Relaxed structures: Sc

In pure Sc, one Sc atom in 36 was replaced by Li or Ti. All runs used one cell of 36 atoms, in which the atoms and the lattice relaxed.

Li substituting for Sc in Sc (P63/mmc), 1 in 36, relaxed in PBEsol (VASP):
{"group": "P-6m2", "cell": {"a": 9.809, "c": 10.165}, "sites": [["Li", "1a", 0, 0, 0], ["Sc", "1b", 0, 0, 0.5], ["Sc", "1c", "1/3", "2/3", 0], ["Sc", "1d", "1/3", "2/3", 0.5], ["Sc", "1e", "2/3", "1/3", 0], ["Sc", "1f", "2/3", "1/3", 0.5], ["Sc", "6l", 0.3362, 0.0024, 0], ["Sc", "6m", 0.0006, 0.3333, 0.5], ["Sc", "6n", 0.1107, 0.5553, 0.2484], ["Sc", "6n", 0.1109, 0.2218, 0.2515], ["Sc", "6n", 0.4449, 0.2224, 0.2507]]}

Ti substituting for Sc in Sc (P63/mmc), 1 in 36, relaxed in PBEsol (VASP):
{"group": "P-6m2", "cell": {"a": 9.797, "c": 10.135}, "sites": [["Sc", "1b", 0, 0, 0.5], ["Sc", "1c", "1/3", "2/3", 0], ["Sc", "1d", "1/3", "2/3", 0.5], ["Sc", "1e", "2/3", "1/3", 0], ["Sc", "1f", "2/3", "1/3", 0.5], ["Sc", "6l", 0.3286, 0.0003, 0], ["Sc", "6m", 0.0005, 0.333, 0.5], ["Sc", "6n", 0.1091, 0.2181, 0.2443], ["Sc", "6n", 0.1111, 0.5555, 0.2492], ["Sc", "6n", 0.4449, 0.2225, 0.2508], ["Ti", "1a", 0, 0, 0]]}
